Relaxed structures from a DFT study of Sn on C's site in SiC (F-43m)

They can include metastable forms and reference structures, such as a clean host or a free molecule. Learned potentials proposed many of the starting structures, and made any amorphous part.

A periodic cell (C35Si36Sn, charge +4), relaxed in HSE06:
72
Lattice="0 -4.3567 8.7134 8.7134 0 4.3567 -4.3567 8.7134 0" pbc="T T T"
Sn 1.098 1.194 1.104
C -1.136 3.313 1.09
Si -2.236 4.4 2.194
Si 0.052 6.477 2.18
Si 2.508 -0.344 2.504
Si -0.343 2.405 2.503
C 1.064 -1.1 3.287
C 3.273 1.113 3.265
C 1.096 3.3 3.295
C 3.264 5.441 3.263
C -1.093 5.453 3.272
C 1.092 7.624 3.26
C -1.203 1.074 3.382
Si 2.147 6.479 4.329
Si -0.021 0.016 4.4
Si 4.411 -0.003 4.4
Si 2.169 2.192 4.384
Si 6.505 2.195 4.372
Si 4.35 4.347 4.354
Si -0.012 4.382 4.396
Si -2.167 6.491 4.416
C 3.28 -1.082 5.436
C 1.078 1.11 5.435
C 3.271 3.267 5.442
C 1.129 5.437 5.426
C 5.421 5.458 5.438
C 5.451 1.108 5.459
C -1.095 3.268 5.451
C -3.278 5.436 5.458
C 3.238 7.614 5.466
Si 0.008 -2.168 6.511
Si 2.194 0.056 6.493
Si -0.004 2.185 6.543
Si 4.353 2.197 6.54
Si 2.195 4.348 6.537
Si -2.164 4.365 6.512
Si 0.08 6.542 6.475
Si 4.346 6.509 6.534
Si 6.504 0.018 6.556
C -0.976 5.428 7.511
C 1.089 -1.051 7.579
C 5.448 -1.086 7.62
C -1.089 1.088 7.628
C 3.278 1.094 7.618
C -3.25 3.261 7.617
C 1.1 3.261 7.617
C 5.435 3.277 7.638
C 3.264 5.451 7.625
Si 2.515 -1.949 8.383
Si 6.546 -2.167 8.705
Si 0.004 0.016 8.713
Si 4.396 0.041 8.697
Si -2.184 2.141 8.718
Si 2.184 2.178 8.696
Si 0.041 4.361 8.684
Si 4.342 4.363 8.712
Si 6.465 2.194 8.786
C 5.443 -3.254 9.783
C 3.318 -1.052 9.806
C 7.619 -1.092 9.811
C 1.107 1.074 9.788
C 5.43 1.085 9.846
C -1.063 3.247 9.777
C 3.261 3.267 9.803
Si 2.135 4.349 10.833
Si 4.393 -2.168 10.877
Si 2.179 0.002 10.877
Si 6.538 -0.006 10.908
Si 4.321 2.13 10.852
C 7.611 -3.241 11.976
C 5.444 -1.091 11.985
Si 4.032 4.035 12.759

A periodic cell (C35Si36Sn, charge +3, net moment 1 μB), relaxed in HSE06:
72
Lattice="0 -4.3567 8.7134 8.7134 0 4.3567 -4.3567 8.7134 0" pbc="T T T"
Sn 1.143 1.161 1.15
C -1.162 3.337 1.084
Si -2.238 4.406 2.192
Si 0.056 6.468 2.178
Si -0.335 2.402 2.449
Si 2.462 -0.321 2.456
C 1.075 -1.146 3.329
C 3.306 1.092 3.295
C 1.098 3.294 3.289
C -1.089 5.443 3.276
C 3.265 5.437 3.263
C 1.1 7.616 3.264
C -1.19 1.079 3.373
Si 2.153 6.481 4.333
Si -0.012 0.008 4.389
Si 4.408 -0.006 4.397
Si 2.178 2.184 4.37
Si 6.503 2.196 4.37
Si 4.352 4.348 4.356
Si -0.008 4.373 4.389
Si -2.17 6.486 4.417
C 3.284 -1.089 5.441
C 1.083 1.113 5.423
C 3.273 3.264 5.441
C 1.13 5.435 5.43
C 5.415 5.464 5.443
C 5.458 1.101 5.463
C -1.094 3.265 5.452
C -3.276 5.422 5.469
C 3.246 7.619 5.471
Si 0.007 -2.168 6.508
Si 2.191 0.056 6.482
Si -0.001 2.181 6.537
Si 4.357 2.192 6.539
Si 2.195 4.343 6.537
Si -2.164 4.359 6.519
Si 0.072 6.537 6.482
Si 4.351 6.514 6.548
Si 6.51 0.02 6.56
C 1.087 -1.03 7.549
C -0.985 5.427 7.521
C 5.45 -1.089 7.62
C -1.091 1.087 7.621
C 3.279 1.091 7.615
C -3.251 3.26 7.628
C 1.1 3.255 7.616
C 5.435 3.276 7.638
C 3.261 5.444 7.628
Si 2.463 -1.954 8.384
Si 6.54 -2.173 8.706
Si 0.003 0.012 8.707
Si 4.39 0.031 8.698
Si -2.175 2.142 8.727
Si 2.184 2.169 8.698
Si 0.031 4.347 8.691
Si 4.345 4.358 8.717
Si 6.474 2.191 8.779
C 5.437 -3.263 9.781
C 3.317 -1.064 9.801
C 7.615 -1.093 9.806
C 1.117 1.059 9.788
C 5.429 1.086 9.842
C -1.024 3.2 9.789
C 3.26 3.263 9.805
Si 2.132 4.346 10.837
Si 4.383 -2.182 10.881
Si 2.183 -0.009 10.873
Si 6.536 -0.008 10.904
Si 4.324 2.131 10.858
C 7.597 -3.242 11.962
C 5.439 -1.092 11.98
Si 4.037 4.061 12.767

A periodic cell (C35Si36Sn, charge +4, net moment 2 μB), relaxed in DD-RSH-CAM:
72
Lattice="0 -4.3567 8.7134 8.7134 0 4.3567 -4.3567 8.7134 0" pbc="T T T"
Sn 1.144 1.129 1.14
C -1.151 3.335 1.072
Si -2.244 4.415 2.194
Si 0.056 6.472 2.18
Si 2.474 -0.329 2.474
Si -0.345 2.477 2.466
C 1.075 -1.146 3.331
C -1.147 1.085 3.331
C 3.308 1.094 3.3
C 1.106 3.292 3.281
C -1.088 5.444 3.276
C 3.266 5.438 3.264
C 1.099 7.618 3.267
Si 2.146 6.48 4.336
Si -0.002 0.008 4.391
Si 4.411 -0.005 4.402
Si 2.183 2.183 4.376
Si 6.498 2.194 4.365
Si 4.351 4.348 4.356
Si -0.013 4.383 4.4
Si -2.172 6.484 4.421
C 3.279 -1.089 5.447
C 1.079 1.119 5.426
C 3.271 3.268 5.442
C 1.121 5.436 5.443
C 5.416 5.463 5.44
C 5.457 1.105 5.465
C -1.094 3.27 5.454
C -3.279 5.424 5.467
C 3.252 7.624 5.47
Si 0.001 -2.169 6.5
Si 6.51 0.022 6.548
Si 2.192 0.068 6.477
Si -0.003 2.186 6.541
Si 4.356 2.195 6.537
Si 2.195 4.345 6.543
Si -2.179 4.36 6.518
Si 0.065 6.546 6.493
Si 4.352 6.512 6.547
C 5.453 -1.085 7.621
C 1.073 -1.028 7.556
C -1.094 1.093 7.619
C 3.275 1.093 7.617
C -3.251 3.259 7.626
C 1.094 3.263 7.618
C 5.439 3.276 7.635
C -1.03 5.434 7.564
C 3.263 5.446 7.627
Si 2.468 -1.883 8.37
Si 6.544 -2.171 8.706
Si 0.001 0.032 8.705
Si 4.395 0.038 8.692
Si -2.177 2.143 8.726
Si 2.181 2.177 8.698
Si 0.031 4.35 8.703
Si 4.343 4.36 8.715
Si 6.481 2.2 8.773
C 5.439 -3.258 9.781
C 3.3 -1.073 9.811
C 7.616 -1.086 9.801
C 1.115 1.067 9.787
C 5.44 1.085 9.831
C -1.028 3.204 9.789
C 3.262 3.264 9.803
Si 4.325 2.129 10.849
Si 2.13 4.346 10.833
Si 4.388 -2.185 10.887
Si 2.181 0.008 10.873
Si 6.539 -0.008 10.904
C 7.596 -3.237 11.96
C 5.439 -1.089 11.979
Si 4.024 4.049 12.746

A periodic cell (C35Si36Sn, charge +3, net moment 3 μB), relaxed in DD-RSH-CAM:
72
Lattice="0 -4.3567 8.7134 8.7134 0 4.3567 -4.3567 8.7134 0" pbc="T T T"
Sn 1.091 1.081 1.091
C -1.139 3.323 1.077
Si -2.235 4.405 2.191
Si 0.048 6.475 2.18
Si 2.47 -0.293 2.469
Si -0.286 2.472 2.464
C 1.078 -1.142 3.323
C -1.13 1.084 3.32
C 3.325 1.097 3.318
C 1.106 3.32 3.313
C -1.09 5.44 3.277
C 3.266 5.434 3.264
C 1.092 7.61 3.265
Si 2.144 6.476 4.345
Si 0.002 0.005 4.387
Si 4.416 -0.006 4.404
Si 2.186 2.188 4.378
Si 6.511 2.181 4.359
Si 4.353 4.349 4.354
Si -0.01 4.387 4.411
Si -2.174 6.484 4.415
C 3.278 -1.091 5.448
C 1.084 1.114 5.429
C 3.275 3.268 5.447
C 5.421 5.459 5.441
C 5.467 1.099 5.469
C -1.093 3.267 5.454
C -3.279 5.42 5.465
C 1.103 5.433 5.455
C 3.216 7.577 5.455
Si -0.006 -2.183 6.508
Si 6.524 0.007 6.542
Si 2.192 0.056 6.484
Si -0.003 2.183 6.54
Si 4.361 2.19 6.538
Si -2.188 4.346 6.523
Si 2.19 4.345 6.544
Si 0.055 6.542 6.502
Si 4.345 6.513 6.539
C 5.454 -1.088 7.621
C 1.077 -1.039 7.565
C -1.09 1.088 7.62
C 3.277 1.09 7.616
C -3.265 3.208 7.58
C 1.091 3.26 7.619
C 5.443 3.272 7.633
C -1.047 5.433 7.573
C 3.264 5.442 7.629
Si 2.463 -1.889 8.422
Si 6.541 -2.177 8.707
Si 0.003 0.025 8.707
Si 4.406 0.039 8.695
Si -2.185 2.145 8.714
Si 2.181 2.173 8.699
Si 0.021 4.349 8.701
Si 4.343 4.352 8.716
Si 6.493 2.194 8.763
C 5.43 -3.265 9.775
C 7.621 -1.091 9.801
C 3.324 -1.047 9.811
C 1.112 1.066 9.79
C 5.452 1.079 9.812
C -1.039 3.208 9.789
C 3.259 3.255 9.797
Si 4.337 2.124 10.847
Si 2.129 4.343 10.834
Si 4.389 -2.182 10.887
Si 2.187 0.009 10.882
Si 6.541 -0.008 10.898
C 7.565 -3.259 11.927
C 5.446 -1.089 11.981
Si 4.065 4.071 12.781

A periodic cell (C35Si36Sn, charge +2, net moment 2 μB), relaxed in DD-RSH-CAM:
72
Lattice="0 -4.3567 8.7134 8.7134 0 4.3567 -4.3567 8.7134 0" pbc="T T T"
Sn 1.093 1.128 1.091
C -1.155 3.336 1.088
Si -2.232 4.406 2.189
Si 0.046 6.479 2.178
Si 2.455 -0.28 2.451
Si -0.286 2.414 2.457
C 1.076 -1.135 3.324
C 3.321 1.102 3.311
C 1.097 3.329 3.319
C -1.092 5.448 3.278
C 3.264 5.44 3.263
C 1.092 7.616 3.263
C -1.178 1.086 3.366
Si 2.15 6.485 4.342
Si -0.01 0.013 4.386
Si 4.412 0.001 4.399
Si 2.18 2.197 4.37
Si 6.515 2.192 4.365
Si -0.007 4.387 4.402
Si 4.352 4.357 4.355
Si -2.174 6.494 4.413
C 3.282 -1.084 5.442
C 1.085 1.118 5.424
C 3.276 3.272 5.446
C 1.112 5.44 5.44
C 5.417 5.468 5.444
C 5.466 1.103 5.468
C -1.095 3.27 5.452
C -3.277 5.426 5.468
C 3.21 7.583 5.458
Si 0 -2.174 6.517
Si 2.189 0.054 6.487
Si -0.003 2.185 6.536
Si 4.361 2.195 6.54
Si -2.175 4.354 6.526
Si 2.188 4.352 6.538
Si 0.063 6.54 6.491
Si 4.342 6.523 6.54
Si 6.523 0.014 6.554
C -1.001 5.435 7.528
C 5.451 -1.085 7.62
C 1.087 -1.03 7.555
C -1.088 1.089 7.621
C 3.278 1.095 7.614
C -3.265 3.216 7.583
C 1.095 3.259 7.617
C 5.437 3.28 7.637
C 3.262 5.447 7.63
Si 2.462 -1.947 8.43
Si 6.536 -2.171 8.707
Si 0.004 0.013 8.709
Si 4.4 0.039 8.7
Si -2.184 2.152 8.714
Si 2.183 2.173 8.699
Si 0.02 4.355 8.689
Si 4.343 4.359 8.719
Si 6.483 2.192 8.773
C 5.428 -3.262 9.776
C 7.617 -1.09 9.806
C 3.337 -1.035 9.803
C 1.113 1.065 9.79
C 5.438 1.088 9.824
C -1.036 3.211 9.788
C 3.257 3.261 9.799
Si 2.131 4.351 10.838
Si 4.383 -2.172 10.881
Si 2.186 -0.001 10.881
Si 6.535 -0.001 10.899
Si 4.334 2.133 10.856
C 7.568 -3.254 11.932
C 5.444 -1.085 11.983
Si 4.081 4.089 12.804

A periodic cell (C35Si36Sn), relaxed in DD-RSH-CAM:
72
Lattice="0 -4.3567 8.7134 8.7134 0 4.3567 -4.3567 8.7134 0" pbc="T T T"
Sn 1.089 1.089 1.09
C -1.169 3.359 1.085
Si -2.229 4.412 2.184
Si 0.044 6.477 2.177
Si 2.418 -0.24 2.42
Si -0.229 2.429 2.412
C -1.152 1.098 3.349
C 3.356 1.092 3.346
C 1.098 3.359 3.339
C -1.092 5.443 3.283
C 3.264 5.438 3.263
C 1.092 7.609 3.265
C 1.086 -1.168 3.357
Si 0.002 0.009 4.37
Si 4.416 0.002 4.403
Si 2.188 2.2 4.353
Si 6.527 2.188 4.359
Si -0.005 4.39 4.41
Si 4.354 4.364 4.355
Si -2.179 6.49 4.417
Si 2.149 6.486 4.353
C 3.283 -1.087 5.449
C 1.092 1.127 5.413
C 3.278 3.276 5.449
C 5.411 5.478 5.45
C 3.185 7.554 5.449
C 5.482 1.1 5.478
C -1.095 3.272 5.455
C -3.277 5.413 5.481
C 1.093 5.441 5.456
Si -0.007 -2.18 6.525
Si 2.185 0.055 6.48
Si -0.003 2.185 6.529
Si 4.369 2.193 6.538
Si -2.188 4.341 6.545
Si 2.182 4.355 6.54
Si 0.046 6.537 6.508
Si 4.338 6.54 6.545
Si 6.546 0.01 6.55
C 1.085 -1.006 7.532
C -1.027 5.442 7.545
C 5.455 -1.084 7.619
C -1.089 1.091 7.616
C 3.279 1.097 7.609
C -3.278 3.178 7.556
C 1.09 3.259 7.617
C 5.44 3.282 7.635
C 3.259 5.444 7.635
Si 2.409 -1.935 8.474
Si 6.529 -2.174 8.71
Si 0.003 0.013 8.705
Si 4.407 0.039 8.699
Si -2.186 2.165 8.713
Si 2.181 2.17 8.699
Si -0.007 4.349 8.695
Si 4.344 4.354 8.723
Si 6.502 2.19 8.758
C 5.412 -3.269 9.767
C 7.618 -1.089 9.801
C 3.355 -1.016 9.798
C 1.121 1.056 9.792
C 5.449 1.089 9.8
C -1.013 3.179 9.799
C 3.252 3.256 9.795
Si 2.123 4.352 10.838
Si 4.37 -2.177 10.885
Si 2.196 -0.004 10.884
Si 6.535 0.003 10.89
Si 4.343 2.13 10.854
C 7.534 -3.265 11.897
C 5.446 -1.082 11.981
Si 4.114 4.126 12.834

A periodic cell (C35Si36Sn, charge +1, net moment 1 μB), relaxed in DD-RSH-CAM:
72
Lattice="0 -4.3567 8.7134 8.7134 0 4.3567 -4.3567 8.7134 0" pbc="T T T"
Sn 1.127 1.109 1.121
C -1.176 3.36 1.082
Si -2.234 4.415 2.189
Si 0.052 6.473 2.179
Si 2.421 -0.266 2.423
Si -0.281 2.415 2.405
C 3.347 1.087 3.338
C 1.098 3.324 3.31
C -1.088 5.441 3.284
C 3.265 5.44 3.265
C 1.1 7.612 3.268
C 1.086 -1.172 3.362
C -1.166 1.093 3.358
Si 2.158 6.491 4.348
Si 0 0.007 4.376
Si 4.414 0.001 4.402
Si 2.189 2.19 4.355
Si 6.513 2.197 4.364
Si -0.002 4.38 4.397
Si 4.353 4.362 4.358
Si -2.175 6.488 4.42
C 3.286 -1.088 5.449
C 1.09 1.125 5.414
C 3.277 3.272 5.446
C 1.113 5.441 5.443
C 5.475 1.101 5.475
C -1.093 3.27 5.454
C -3.276 5.415 5.482
C 5.41 5.477 5.45
C 3.216 7.591 5.462
Si -0.003 -2.169 6.515
Si 2.187 0.059 6.477
Si -0.001 2.184 6.531
Si 4.365 2.194 6.539
Si -2.177 4.351 6.536
Si 2.188 4.351 6.539
Si 0.056 6.537 6.5
Si 6.53 0.018 6.559
Si 4.347 6.534 6.555
C 1.084 -1.004 7.527
C -1.011 5.436 7.537
C 5.452 -1.085 7.622
C -1.092 1.093 7.616
C 3.28 1.096 7.612
C -3.267 3.221 7.595
C 1.094 3.258 7.617
C 5.438 3.282 7.638
C 3.259 5.446 7.634
Si 2.406 -1.948 8.431
Si 6.531 -2.173 8.71
Si 0.002 0.016 8.703
Si 4.394 0.033 8.702
Si -2.177 2.159 8.726
Si 2.183 2.169 8.701
Si 0.006 4.345 8.698
Si 4.345 4.359 8.724
Si 6.492 2.192 8.767
C 5.42 -3.267 9.775
C 7.613 -1.087 9.801
C 3.333 -1.043 9.798
C 1.123 1.054 9.791
C 5.437 1.093 9.82
C -1.004 3.175 9.801
C 3.255 3.261 9.801
Si 2.127 4.353 10.841
Si 4.37 -2.183 10.886
Si 2.191 -0.008 10.877
Si 6.532 0.001 10.896
Si 4.337 2.139 10.864
C 7.554 -3.25 11.92
C 5.438 -1.083 11.979
Si 4.086 4.125 12.816

A periodic cell (C35Si36Sn, charge +2), relaxed in DD-RSH-CAM:
72
Lattice="0 -4.3567 8.7134 8.7134 0 4.3567 -4.3567 8.7134 0" pbc="T T T"
C -1.184 3.359 1.074
Sn 1.168 1.147 1.159
Si -2.239 4.414 2.19
Si 0.061 6.463 2.178
Si 2.433 -0.298 2.435
Si -0.335 2.4 2.398
C 3.347 1.077 3.334
C 1.103 3.283 3.276
C -1.083 5.434 3.281
C 3.267 5.436 3.264
C 1.109 7.611 3.269
C 1.087 -1.18 3.367
C -1.178 1.084 3.367
Si 2.161 6.485 4.338
Si 0 0.002 4.379
Si 4.415 -0.006 4.404
Si 2.192 2.176 4.356
Si 6.498 2.201 4.366
Si -0.003 4.363 4.382
Si 4.353 4.354 4.359
Si -2.171 6.48 4.423
C 3.289 -1.095 5.449
C 1.089 1.121 5.412
C 3.275 3.265 5.441
C 1.131 5.434 5.43
C 5.409 5.472 5.449
C 5.471 1.099 5.473
C -1.094 3.264 5.453
C -3.275 5.412 5.48
C 3.253 7.629 5.474
Si 0.001 -2.164 6.503
Si 2.189 0.06 6.471
Si 0.001 2.18 6.531
Si 4.362 2.19 6.538
Si 2.195 4.343 6.538
Si -2.168 4.357 6.526
Si 0.065 6.532 6.49
Si 6.517 0.022 6.565
Si 4.358 6.526 6.561
C 1.08 -1.005 7.518
C -0.997 5.428 7.528
C 5.451 -1.09 7.621
C -1.096 1.093 7.616
C 3.279 1.091 7.612
C -3.256 3.268 7.642
C 1.098 3.255 7.616
C 5.435 3.278 7.638
C 3.259 5.444 7.63
Si 2.407 -1.957 8.382
Si 6.534 -2.174 8.708
Si 0.001 0.015 8.7
Si 4.383 0.023 8.7
Si -2.169 2.152 8.739
Si 2.183 2.165 8.699
Si 0.015 4.338 8.698
Si 4.346 4.359 8.721
Si 6.482 2.191 8.772
C 5.427 -3.267 9.777
C 3.314 -1.073 9.797
C 7.609 -1.088 9.8
C 1.125 1.049 9.788
C 5.426 1.092 9.838
C -0.995 3.167 9.803
C 3.257 3.263 9.804
Si 2.125 4.349 10.836
Si 4.371 -2.194 10.887
Si 2.188 -0.016 10.867
Si 6.532 -0.004 10.901
Si 4.325 2.139 10.865
C 7.57 -3.237 11.937
C 5.433 -1.087 11.976
Si 4.039 4.106 12.778

A periodic cell (C35Si36Sn, charge +4), relaxed in DD-RSH-CAM:
72
Lattice="0 -4.3567 8.7134 8.7134 0 4.3567 -4.3567 8.7134 0" pbc="T T T"
Sn 1.098 1.195 1.104
C -1.138 3.315 1.088
Si -2.237 4.4 2.194
Si 0.052 6.476 2.18
Si 2.51 -0.345 2.505
Si -0.344 2.409 2.504
C 1.063 -1.1 3.287
C 3.275 1.113 3.266
C 1.098 3.301 3.295
C 3.264 5.441 3.263
C -1.093 5.452 3.271
C 1.092 7.624 3.26
C -1.203 1.074 3.382
Si 2.146 6.478 4.33
Si -0.02 0.017 4.4
Si 4.412 -0.004 4.401
Si 2.17 2.192 4.384
Si 6.505 2.194 4.372
Si 4.35 4.347 4.354
Si -0.012 4.382 4.396
Si -2.167 6.49 4.416
C 3.28 -1.082 5.437
C 1.078 1.111 5.434
C -1.095 3.267 5.45
C 3.272 3.267 5.442
C 1.129 5.437 5.427
C 5.42 5.458 5.438
C 5.451 1.108 5.46
C -3.279 5.435 5.459
C 3.237 7.614 5.468
Si 0.007 -2.169 6.511
Si 2.193 0.056 6.493
Si -0.004 2.186 6.543
Si 4.352 2.197 6.54
Si 2.195 4.348 6.537
Si -2.164 4.364 6.512
Si 0.08 6.541 6.476
Si 4.346 6.509 6.533
Si 6.504 0.018 6.556
C -0.976 5.428 7.511
C 1.087 -1.05 7.578
C 5.448 -1.087 7.62
C -1.089 1.089 7.627
C 3.277 1.093 7.618
C -3.249 3.26 7.617
C 1.099 3.261 7.616
C 5.436 3.276 7.638
C 3.264 5.451 7.625
Si 2.516 -1.946 8.382
Si 6.546 -2.167 8.704
Si 0.004 0.017 8.713
Si 4.396 0.04 8.697
Si -2.185 2.141 8.719
Si 2.184 2.178 8.696
Si 0.041 4.361 8.684
Si 4.343 4.362 8.712
Si 6.465 2.193 8.786
C 5.443 -3.254 9.782
C 3.319 -1.052 9.808
C 7.619 -1.092 9.811
C 1.108 1.074 9.787
C 5.43 1.085 9.846
C -1.062 3.246 9.776
C 3.261 3.267 9.803
Si 2.135 4.349 10.833
Si 4.394 -2.168 10.877
Si 2.179 0.002 10.877
Si 6.537 -0.006 10.908
Si 4.321 2.129 10.851
C 7.61 -3.24 11.975
C 5.444 -1.091 11.985
Si 4.031 4.035 12.758

A periodic cell (C35Si36Sn, charge +3, net moment 1 μB), relaxed in DD-RSH-CAM:
72
Lattice="0 -4.3567 8.7134 8.7134 0 4.3567 -4.3567 8.7134 0" pbc="T T T"
Sn 1.143 1.161 1.149
C -1.163 3.338 1.083
Si -2.238 4.406 2.191
Si 0.056 6.468 2.177
Si 2.464 -0.322 2.458
Si -0.337 2.405 2.451
C 1.075 -1.147 3.33
C 3.308 1.093 3.297
C 1.1 3.295 3.29
C -1.089 5.442 3.276
C 3.266 5.437 3.264
C 1.099 7.616 3.264
C -1.191 1.078 3.374
Si 2.152 6.48 4.333
Si -0.011 0.008 4.389
Si 4.409 -0.006 4.399
Si 2.179 2.184 4.37
Si 6.503 2.196 4.37
Si 4.352 4.348 4.356
Si -0.008 4.373 4.389
Si -2.17 6.485 4.417
C 3.283 -1.09 5.442
C 1.083 1.114 5.423
C 3.274 3.264 5.441
C 1.13 5.436 5.43
C 5.414 5.464 5.443
C 5.459 1.101 5.465
C -1.094 3.265 5.451
C -3.276 5.421 5.469
C 3.245 7.619 5.472
Si 0.007 -2.169 6.508
Si 2.191 0.056 6.482
Si -0.001 2.181 6.537
Si 4.357 2.192 6.539
Si 2.195 4.344 6.536
Si -2.165 4.359 6.519
Si 0.072 6.536 6.483
Si 4.351 6.514 6.547
Si 6.51 0.019 6.56
C 1.086 -1.03 7.548
C -0.986 5.426 7.52
C 5.45 -1.09 7.62
C -1.091 1.087 7.621
C 3.279 1.091 7.615
C -3.25 3.26 7.628
C 1.1 3.255 7.615
C 5.436 3.275 7.638
C 3.261 5.444 7.628
Si 2.465 -1.952 8.382
Si 6.54 -2.173 8.706
Si 0.003 0.013 8.707
Si 4.391 0.031 8.698
Si -2.176 2.142 8.727
Si 2.184 2.169 8.697
Si 0.03 4.347 8.691
Si 4.345 4.358 8.716
Si 6.474 2.191 8.779
C 5.437 -3.263 9.78
C 3.318 -1.063 9.803
C 7.615 -1.093 9.805
C 1.117 1.059 9.788
C 5.429 1.086 9.842
C -1.023 3.199 9.788
C 3.26 3.263 9.804
Si 2.132 4.346 10.836
Si 4.384 -2.182 10.882
Si 2.184 -0.008 10.873
Si 6.536 -0.008 10.904
Si 4.324 2.131 10.858
C 7.595 -3.241 11.96
C 5.439 -1.092 11.98
Si 4.036 4.06 12.767
